Relaxed structures: TaNb4Ti2C7

The amount of N in TaNb4Ti2C7 was varied, by putting it in place of one C atom (next to 6 Ti) in cells of 42 and 14 atoms. In each cell the atoms and the lattice relaxed.

TaNb4Ti2C7 (R-3m), relaxed in PBEsol (our DFT code):
{"group": "R-3m", "cell": {"a": 3.12, "c": 53.365}, "sites": [["C", "3b", 0, 0, 0.5], ["C", "6c", 0, 0, 0.0726], ["C", "6c", 0, 0, 0.2125], ["C", "6c", 0, 0, 0.3572], ["Nb", "6c", 0, 0, 0.2849], ["Nb", "6c", 0, 0, 0.4302], ["Ta", "3a", 0, 0, 0], ["Ti", "6c", 0, 0, 0.144]]}

TaNb4Ti2C7 (R-3m), relaxed in r2SCAN+rVV10+SOC (our DFT code):
{"group": "R-3m", "cell": {"a": 3.136, "c": 53.671}, "sites": [["C", "3b", 0, 0, 0.5], ["C", "6c", 0, 0, 0.0725], ["C", "6c", 0, 0, 0.2127], ["C", "6c", 0, 0, 0.357], ["Nb", "6c", 0, 0, 0.2849], ["Nb", "6c", 0, 0, 0.43], ["Ta", "3a", 0, 0, 0], ["Ti", "6c", 0, 0, 0.144]]}

TaNb4Ti2C7 (R-3m), relaxed in HSE06 (our DFT code):
{"group": "R-3m", "cell": {"a": 3.122, "c": 53.479}, "sites": [["C", "3b", 0, 0, 0.5], ["C", "6c", 0, 0, 0.0725], ["C", "6c", 0, 0, 0.2126], ["C", "6c", 0, 0, 0.3572], ["Nb", "6c", 0, 0, 0.2848], ["Nb", "6c", 0, 0, 0.43], ["Ta", "3a", 0, 0, 0], ["Ti", "6c", 0, 0, 0.1439]]}

TaNb4Ti2C7 (R-3m), relaxed in rev-vdW-DF2 (CP2K):
{"group": "R-3m", "cell": {"a": 3.143, "c": 53.793}, "sites": [["C", "3b", 0, 0, 0.5], ["C", "6c", 0, 0, 0.0726], ["C", "6c", 0, 0, 0.2124], ["C", "6c", 0, 0, 0.3569], ["Nb", "6c", 0, 0, 0.285], ["Nb", "6c", 0, 0, 0.4301], ["Ta", "3a", 0, 0, 0], ["Ti", "6c", 0, 0, 0.144]]}

N substituting for C (next to 6 Ti) in TaNb4Ti2C7 (R-3m), 4.76% N, relaxed in r2SCAN (our DFT code):
{"group": "C2/m", "cell": {"a": 5.434, "b": 9.411, "c": 18.001, "beta": 95.77}, "sites": [["C", "4h", 0, 0.1667, 0.5], ["C", "4i", 0.0726, 0, 0.2177], ["C", "4i", 0.1429, 0.5, 0.9287], ["C", "4i", 0.212, 0, 0.6372], ["C", "8j", 0.0726, 0.3334, 0.2177], ["C", "8j", 0.1429, 0.1667, 0.9287], ["C", "8j", 0.2125, 0.3331, 0.6372], ["N", "2d", 0, 0.5, 0.5], ["Nb", "4i", 0.0696, 0.5, 0.7091], ["Nb", "4i", 0.2148, 0.5, 0.1455], ["Nb", "8j", 0.0699, 0.1666, 0.71], ["Nb", "8j", 0.2154, 0.1664, 0.1455], ["Ta", "2a", 0, 0, 0], ["Ta", "4g", 0, 0.3333, 0], ["Ti", "4i", 0.1429, 0, 0.4316], ["Ti", "8j", 0.1444, 0.3329, 0.4316]]}

N substituting for C (next to 6 Ti) in TaNb4Ti2C7 (R-3m), 4.76% N, relaxed in PBEsol (our DFT code):
{"group": "C2/m", "cell": {"a": 5.398, "b": 9.347, "c": 17.869, "beta": 95.77}, "sites": [["C", "4h", 0, 0.1667, 0.5], ["C", "4i", 0.0727, 0, 0.218], ["C", "4i", 0.1428, 0.5, 0.9283], ["C", "4i", 0.2119, 0, 0.6368], ["C", "8j", 0.0727, 0.3333, 0.218], ["C", "8j", 0.1427, 0.1667, 0.9282], ["C", "8j", 0.2124, 0.3331, 0.6368], ["N", "2d", 0, 0.5, 0.5], ["Nb", "4i", 0.0696, 0.5, 0.709], ["Nb", "4i", 0.215, 0.5, 0.1456], ["Nb", "8j", 0.0698, 0.1666, 0.7095], ["Nb", "8j", 0.2154, 0.1665, 0.1457], ["Ta", "2a", 0, 0, 0], ["Ta", "4g", 0, 0.3333, 0], ["Ti", "4i", 0.1438, 0, 0.4319], ["Ti", "8j", 0.144, 0.3333, 0.4318]]}

N substituting for C (next to 6 Ti) in TaNb4Ti2C7 (R-3m), 4.76% N, relaxed in r2SCAN+rVV10+SOC (our DFT code):
{"group": "C2/m", "cell": {"a": 5.425, "b": 9.395, "c": 17.969, "beta": 95.77}, "sites": [["C", "4h", 0, 0.1667, 0.5], ["C", "4i", 0.0726, 0, 0.2177], ["C", "4i", 0.1429, 0.5, 0.9287], ["C", "4i", 0.212, 0, 0.6371], ["C", "8j", 0.0726, 0.3334, 0.2177], ["C", "8j", 0.1429, 0.1667, 0.9287], ["C", "8j", 0.2124, 0.3331, 0.6371], ["N", "2d", 0, 0.5, 0.5], ["Nb", "4i", 0.0696, 0.5, 0.7092], ["Nb", "4i", 0.2148, 0.5, 0.1455], ["Nb", "8j", 0.07, 0.1666, 0.71], ["Nb", "8j", 0.2154, 0.1664, 0.1455], ["Ta", "2a", 0, 0, 0], ["Ta", "4g", 0, 0.3333, 0], ["Ti", "4i", 0.1431, 0, 0.4317], ["Ti", "8j", 0.1444, 0.333, 0.4316]]}

N substituting for C (next to 6 Ti) in TaNb4Ti2C7 (R-3m), 4.76% N, relaxed in HSE06 (our DFT code):
{"group": "C2/m", "cell": {"a": 5.402, "b": 9.357, "c": 17.897, "beta": 95.78}, "sites": [["C", "4h", 0, 0.1667, 0.5], ["C", "4i", 0.0727, 0, 0.2178], ["C", "4i", 0.1427, 0.5, 0.9282], ["C", "4i", 0.212, 0, 0.6369], ["C", "8j", 0.0726, 0.3334, 0.2178], ["C", "8j", 0.1427, 0.1667, 0.9282], ["C", "8j", 0.2124, 0.3331, 0.637], ["N", "2d", 0, 0.5, 0.5], ["Nb", "4i", 0.0696, 0.5, 0.7093], ["Nb", "4i", 0.215, 0.5, 0.1458], ["Nb", "8j", 0.0699, 0.1666, 0.7103], ["Nb", "8j", 0.2153, 0.1665, 0.1458], ["Ta", "2a", 0, 0, 0], ["Ta", "4g", 0, 0.3333, 0], ["Ti", "4i", 0.1428, 0, 0.4314], ["Ti", "8j", 0.1445, 0.3328, 0.4313]]}

N substituting for C (next to 6 Ti) in TaNb4Ti2C7 (R-3m), 14.3% N, relaxed in r2SCAN (our DFT code):
14
Lattice="-3.1317 0 0 1.5658 -2.7121 0 1.5658 0.904 17.8786" pbc="T T T"
Ta 0 0 0
C -1.566 -0.904 1.281
Nb 0 -1.808 2.608
C 0 0 3.897
Nb -1.566 -0.904 5.202
C 0 -1.808 6.517
Ti 0 0 7.701
N 1.566 -0.904 8.939
Ti 0 -1.808 10.178
C 0 0 11.362
Nb 1.566 -0.904 12.677
C 0 -1.808 13.981
Nb 0 0 15.27
C 1.566 -0.904 16.598

N substituting for C (next to 6 Ti) in TaNb4Ti2C7 (R-3m), 14.3% N, relaxed in PBEsol (our DFT code):
14
Lattice="-3.1108 0 0 1.5554 -2.6941 0 1.5554 0.898 17.7502" pbc="T T T"
Ta 0 0 0
C -1.555 -0.898 1.279
Nb 0 -1.796 2.592
C 0 0 3.876
Nb -1.555 -0.898 5.172
C 0 -1.796 6.473
Ti 0 0 7.657
N 1.555 -0.898 8.875
Ti 0 -1.796 10.094
C 0 0 11.277
Nb 1.555 -0.898 12.578
C 0 -1.796 13.874
Nb 0 0 15.158
C 1.555 -0.898 16.471

N substituting for C (next to 6 Ti) in TaNb4Ti2C7 (R-3m), 14.3% N, relaxed in r2SCAN+rVV10+SOC (our DFT code):
14
Lattice="-3.1263 0 0 1.5632 -2.7075 0 1.5632 0.9025 17.8461" pbc="T T T"
Ta 0 0 0
C -1.563 -0.902 1.278
Nb 0 -1.805 2.603
C 0 0 3.891
Nb -1.563 -0.902 5.193
C 0 -1.805 6.506
Ti 0 0 7.689
N 1.563 -0.902 8.923
Ti 0 -1.805 10.157
C 0 0 11.34
Nb 1.563 -0.902 12.653
C 0 -1.805 13.955
Nb 0 0 15.243
C 1.563 -0.902 16.568

N substituting for C (next to 6 Ti) in TaNb4Ti2C7 (R-3m), 14.3% N, relaxed in HSE06 (our DFT code):
14
Lattice="-3.1115 0 0 1.5558 -2.6946 0 1.5558 0.8982 17.7974" pbc="T T T"
Ta 0 0 0
C -1.556 -0.898 1.286
Nb 0 -1.796 2.602
C 0 0 3.881
Nb -1.556 -0.898 5.178
C 0 -1.796 6.492
Ti 0 0 7.66
N 1.556 -0.898 8.899
Ti 0 -1.796 10.138
C 0 0 11.305
Nb 1.556 -0.898 12.619
C 0 -1.796 13.916
Nb 0 0 15.196
C 1.556 -0.898 16.512

N substituting for C (next to 6 Ti) in TaNb4Ti2C7 (R-3m), 14.3% N, relaxed in rev-vdW-DF2 (CP2K):
14
Lattice="-3.135 0 0 1.5675 -2.715 0 1.5675 0.905 17.8972" pbc="T T T"
Ta 0 0 0
C -1.568 -0.905 1.272
Nb 0 -1.81 2.608
C 0 0 3.905
Nb -1.568 -0.905 5.212
C 0 -1.81 6.531
Ti 0 0 7.717
N 1.568 -0.905 8.949
Ti 0 -1.81 10.18
C 0 0 11.366
Nb 1.568 -0.905 12.685
C 0 -1.81 13.993
Nb 0 0 15.289
C 1.568 -0.905 16.625
